Relaxed structures: Ba3Al2Si2

Biaxial strain was applied to Ba3Al2Si2 in the (100) plane. Positive strain is tensile. The atoms and the rest of the lattice relaxed, so that the only stress is the imposed one.

Ba3Al2Si2 (Immm), relaxed in LDA (VASP):
{"group": "Immm", "cell": {"a": 4.219, "b": 4.947, "c": 19.675}, "sites": [["Al", "4i", 0, 0, 0.0658], ["Ba", "2c", 0, 0, 0.5], ["Ba", "4j", 0, 0.5, 0.1868], ["Si", "4j", 0, 0.5, 0.3658]]}

Ba3Al2Si2 (Immm), -3% biaxial strain in the (100) plane, relaxed in r2SCAN (VASP):
{"group": "Immm", "cell": {"a": 4.358, "b": 4.986, "c": 19.355}, "sites": [["Al", "4i", 0, 0, 0.0658], ["Ba", "2c", 0, 0, 0.5], ["Ba", "4j", 0, 0.5, 0.1872], ["Si", "4j", 0, 0.5, 0.3663]]}

Ba3Al2Si2 (Immm), -3% biaxial strain in the (100) plane, relaxed in PBEsol (GPAW):
{"group": "Immm", "cell": {"a": 4.325, "b": 4.869, "c": 19.293}, "sites": [["Al", "4i", 0, 0, 0.0663], ["Ba", "2c", 0, 0, 0.5], ["Ba", "4j", 0, 0.5, 0.1885], ["Si", "4j", 0, 0.5, 0.366]]}

Ba3Al2Si2 (Immm), -3% biaxial strain in the (100) plane, relaxed in PBE (SIESTA):
{"group": "Immm", "cell": {"a": 4.38, "b": 4.946, "c": 19.456}, "sites": [["Al", "4i", 0, 0, 0.066], ["Ba", "2c", 0, 0, 0.5], ["Ba", "4j", 0, 0.5, 0.1869], ["Si", "4j", 0, 0.5, 0.3653]]}

Ba3Al2Si2 (Immm), -1.5% biaxial strain in the (100) plane, relaxed in r2SCAN (VASP):
{"group": "Immm", "cell": {"a": 4.332, "b": 5.063, "c": 19.655}, "sites": [["Al", "4i", 0, 0, 0.0655], ["Ba", "2c", 0, 0, 0.5], ["Ba", "4j", 0, 0.5, 0.186], ["Si", "4j", 0, 0.5, 0.3665]]}

Ba3Al2Si2 (Immm), -1.5% biaxial strain in the (100) plane, relaxed in PBEsol (GPAW):
{"group": "Immm", "cell": {"a": 4.296, "b": 4.944, "c": 19.591}, "sites": [["Al", "4i", 0, 0, 0.0659], ["Ba", "2c", 0, 0, 0.5], ["Ba", "4j", 0, 0.5, 0.1871], ["Si", "4j", 0, 0.5, 0.366]]}

Ba3Al2Si2 (Immm), -1.5% biaxial strain in the (100) plane, relaxed in PBE (SIESTA):
{"group": "Immm", "cell": {"a": 4.353, "b": 5.023, "c": 19.757}, "sites": [["Al", "4i", 0, 0, 0.0657], ["Ba", "2c", 0, 0, 0.5], ["Ba", "4j", 0, 0.5, 0.1857], ["Si", "4j", 0, 0.5, 0.3655]]}

Ba3Al2Si2 (Immm), +1.5% biaxial strain in the (100) plane, relaxed in r2SCAN (VASP):
{"group": "Immm", "cell": {"a": 4.288, "b": 5.218, "c": 20.253}, "sites": [["Al", "4i", 0, 0, 0.0648], ["Ba", "2c", 0, 0, 0.5], ["Ba", "4j", 0, 0.5, 0.1833], ["Si", "4j", 0, 0.5, 0.3674]]}

Ba3Al2Si2 (Immm), +1.5% biaxial strain in the (100) plane, relaxed in PBEsol (GPAW):
{"group": "Immm", "cell": {"a": 4.246, "b": 5.094, "c": 20.188}, "sites": [["Al", "4i", 0, 0, 0.0652], ["Ba", "2c", 0, 0, 0.5], ["Ba", "4j", 0, 0.5, 0.1843], ["Si", "4j", 0, 0.5, 0.3668]]}

Ba3Al2Si2 (Immm), +1.5% biaxial strain in the (100) plane, relaxed in PBE (SIESTA):
{"group": "Immm", "cell": {"a": 4.305, "b": 5.176, "c": 20.359}, "sites": [["Al", "4i", 0, 0, 0.0649], ["Ba", "2c", 0, 0, 0.5], ["Ba", "4j", 0, 0.5, 0.1831], ["Si", "4j", 0, 0.5, 0.3663]]}

Ba3Al2Si2 (Immm), +3% biaxial strain in the (100) plane, relaxed in r2SCAN (VASP):
{"group": "Immm", "cell": {"a": 4.271, "b": 5.295, "c": 20.552}, "sites": [["Al", "4i", 0, 0, 0.0644], ["Ba", "2c", 0, 0, 0.5], ["Ba", "4j", 0, 0.5, 0.1818], ["Si", "4j", 0, 0.5, 0.3682]]}

Ba3Al2Si2 (Immm), +3% biaxial strain in the (100) plane, relaxed in PBEsol (GPAW):
{"group": "Immm", "cell": {"a": 4.226, "b": 5.17, "c": 20.486}, "sites": [["Al", "4i", 0, 0, 0.0648], ["Ba", "2c", 0, 0, 0.5], ["Ba", "4j", 0, 0.5, 0.1828], ["Si", "4j", 0, 0.5, 0.3674]]}

Ba3Al2Si2 (Immm), +3% biaxial strain in the (100) plane, relaxed in LDA (VASP):
{"group": "Immm", "cell": {"a": 4.175, "b": 5.095, "c": 20.266}, "sites": [["Al", "4i", 0, 0, 0.065], ["Ba", "2c", 0, 0, 0.5], ["Ba", "4j", 0, 0.5, 0.1838], ["Si", "4j", 0, 0.5, 0.3668]]}

Ba3Al2Si2 (Immm), +3% biaxial strain in the (100) plane, relaxed in PBE (SIESTA):
{"group": "Immm", "cell": {"a": 4.286, "b": 5.252, "c": 20.66}, "sites": [["Al", "4i", 0, 0, 0.0645], ["Ba", "2c", 0, 0, 0.5], ["Ba", "4j", 0, 0.5, 0.1816], ["Si", "4j", 0, 0.5, 0.3669]]}

Ba3Al2Si2 (Immm), +3% biaxial strain in the (100) plane, other dimensions held, relaxed in r2SCAN (VASP):
{"group": "Immm", "cell": {"a": 4.309, "b": 5.295, "c": 20.552}, "sites": [["Al", "4i", 0, 0, 0.0643], ["Ba", "2c", 0, 0, 0.5], ["Ba", "4j", 0, 0.5, 0.1816], ["Si", "4j", 0, 0.5, 0.3684]]}

Ba3Al2Si2 (Immm), +3% biaxial strain in the (100) plane, other dimensions held, relaxed in PBEsol (GPAW):
{"group": "Immm", "cell": {"a": 4.269, "b": 5.17, "c": 20.486}, "sites": [["Al", "4i", 0, 0, 0.0647], ["Ba", "2c", 0, 0, 0.5], ["Ba", "4j", 0, 0.5, 0.1825], ["Si", "4j", 0, 0.5, 0.3678]]}

Ba3Al2Si2 (Immm), +3% biaxial strain in the (100) plane, other dimensions held, relaxed in PBE (SIESTA):
{"group": "Immm", "cell": {"a": 4.328, "b": 5.252, "c": 20.66}, "sites": [["Al", "4i", 0, 0, 0.0645], ["Ba", "2c", 0, 0, 0.5], ["Ba", "4j", 0, 0.5, 0.1814], ["Si", "4j", 0, 0.5, 0.3672]]}
